Relaxed structures: SrCa5O6

In SrCa5O6, a fraction x of the Ca atoms was replaced by Cd. Every composition used one cell of 12 atoms with 5 of these sites, and the atoms and the lattice relaxed.

SrCa5O6 (C2/m), relaxed in r2SCAN+rVV10:
{"group": "C2/m", "cell": {"a": 5.935, "b": 10.281, "c": 5.93, "beta": 109.49}, "sites": [["Ca", "2d", 0, 0.5, 0.5], ["Ca", "4g", 0, 0.3334, 0], ["Ca", "4h", 0, 0.1681, 0.5], ["O", "4i", 0.2418, 0.5, 0.2566], ["O", "8j", 0.2433, 0.3281, 0.7461], ["Sr", "2a", 0, 0, 0]]}

SrCa3Cd2O6 (C2), relaxed in PBEsol:
{"group": "C2", "cell": {"a": 5.827, "b": 10.234, "c": 5.869, "beta": 108.78}, "sites": [["Ca", "2a", 0, 0.3355, 0], ["Ca", "2b", 0, 0.1687, 0.5], ["Ca", "2b", 0, 0.8289, 0.5], ["Cd", "2a", 0, 0.6664, 0], ["Cd", "2b", 0, 0.5018, 0.5], ["O", "4c", 0.2427, 0.4986, 0.2606], ["O", "4c", 0.245, 0.3269, 0.7468], ["O", "4c", 0.2489, 0.674, 0.7484], ["Sr", "2a", 0, 0.9998, 0]]}

SrCa3Cd2O6 (C2), relaxed in r2SCAN:
{"group": "C2", "cell": {"a": 5.864, "b": 10.286, "c": 5.898, "beta": 108.83}, "sites": [["Ca", "2a", 0, 0.3354, 0], ["Ca", "2b", 0, 0.1686, 0.5], ["Ca", "2b", 0, 0.8292, 0.5], ["Cd", "2a", 0, 0.6663, 0], ["Cd", "2b", 0, 0.5017, 0.5], ["O", "4c", 0.2417, 0.499, 0.2607], ["O", "4c", 0.2448, 0.3269, 0.7468], ["O", "4c", 0.2475, 0.6736, 0.7485], ["Sr", "2a", 0, 0.9998, 0]]}

SrCa2Cd3O6 (C2/m), relaxed in PBEsol:
{"group": "C2/m", "cell": {"a": 5.786, "b": 10.253, "c": 5.838, "beta": 108.47}, "sites": [["Ca", "4h", 0, 0.1707, 0.5], ["Cd", "2d", 0, 0.5, 0.5], ["Cd", "4g", 0, 0.3347, 0], ["O", "4i", 0.2432, 0.5, 0.2639], ["O", "8j", 0.2439, 0.3273, 0.7471], ["Sr", "2a", 0, 0, 0]]}

SrCa2Cd3O6 (C2/m), relaxed in r2SCAN:
{"group": "C2/m", "cell": {"a": 5.825, "b": 10.291, "c": 5.867, "beta": 108.58}, "sites": [["Ca", "4h", 0, 0.1704, 0.5], ["Cd", "2d", 0, 0.5, 0.5], ["Cd", "4g", 0, 0.3346, 0], ["O", "4i", 0.242, 0.5, 0.2634], ["O", "8j", 0.2435, 0.3272, 0.7474], ["Sr", "2a", 0, 0, 0]]}

SrCa2Cd3O6 (C2/m), relaxed in r2SCAN+rVV10:
{"group": "C2/m", "cell": {"a": 5.803, "b": 10.248, "c": 5.848, "beta": 108.65}, "sites": [["Ca", "4h", 0, 0.1701, 0.5], ["Cd", "2d", 0, 0.5, 0.5], ["Cd", "4g", 0, 0.3346, 0], ["O", "4i", 0.2421, 0.5, 0.2631], ["O", "8j", 0.2435, 0.3272, 0.7471], ["Sr", "2a", 0, 0, 0]]}

SrCaCd4O6 (C2), relaxed in PBEsol:
{"group": "C2", "cell": {"a": 5.787, "b": 10.174, "c": 5.84, "beta": 108.63}, "sites": [["Ca", "2b", 0, 0.829, 0.5], ["Cd", "2a", 0, 0.3327, 0], ["Cd", "2a", 0, 0.6645, 0], ["Cd", "2b", 0, 0.1702, 0.5], ["Cd", "2b", 0, 0.5004, 0.5], ["O", "4c", 0.2411, 0.5005, 0.2633], ["O", "4c", 0.2425, 0.6729, 0.7478], ["O", "4c", 0.2428, 0.3267, 0.7495], ["Sr", "2a", 0, 0.0028, 0]]}

SrCaCd4O6 (C2), relaxed in r2SCAN:
{"group": "C2", "cell": {"a": 5.822, "b": 10.215, "c": 5.863, "beta": 108.74}, "sites": [["Ca", "2b", 0, 0.8296, 0.5], ["Cd", "2a", 0, 0.3327, 0], ["Cd", "2a", 0, 0.6648, 0], ["Cd", "2b", 0, 0.17, 0.5], ["Cd", "2b", 0, 0.5004, 0.5], ["O", "4c", 0.2405, 0.5006, 0.2629], ["O", "4c", 0.2424, 0.3265, 0.7491], ["O", "4c", 0.2424, 0.6729, 0.7477], ["Sr", "2a", 0, 0.0024, 0]]}

SrCd5O6 (C2/m), relaxed in PBEsol:
{"group": "C2/m", "cell": {"a": 5.82, "b": 10.104, "c": 5.814, "beta": 109.18}, "sites": [["Cd", "2d", 0, 0.5, 0.5], ["Cd", "4g", 0, 0.3333, 0], ["Cd", "4h", 0, 0.1692, 0.5], ["O", "4i", 0.2421, 0.5, 0.2644], ["O", "8j", 0.2401, 0.3261, 0.7487], ["Sr", "2a", 0, 0, 0]]}

SrCd5O6 (C2/m), relaxed in r2SCAN:
{"group": "C2/m", "cell": {"a": 5.846, "b": 10.148, "c": 5.838, "beta": 109.22}, "sites": [["Cd", "2d", 0, 0.5, 0.5], ["Cd", "4g", 0, 0.3332, 0], ["Cd", "4h", 0, 0.1691, 0.5], ["O", "4i", 0.2416, 0.5, 0.2639], ["O", "8j", 0.2402, 0.3261, 0.7483], ["Sr", "2a", 0, 0, 0]]}

SrCd5O6 (C2/m), relaxed in r2SCAN+rVV10:
{"group": "C2/m", "cell": {"a": 5.823, "b": 10.104, "c": 5.816, "beta": 109.25}, "sites": [["Cd", "2d", 0, 0.5, 0.5], ["Cd", "4g", 0, 0.3333, 0], ["Cd", "4h", 0, 0.1687, 0.5], ["O", "4i", 0.2416, 0.5, 0.2636], ["O", "8j", 0.2402, 0.3261, 0.748], ["Sr", "2a", 0, 0, 0]]}
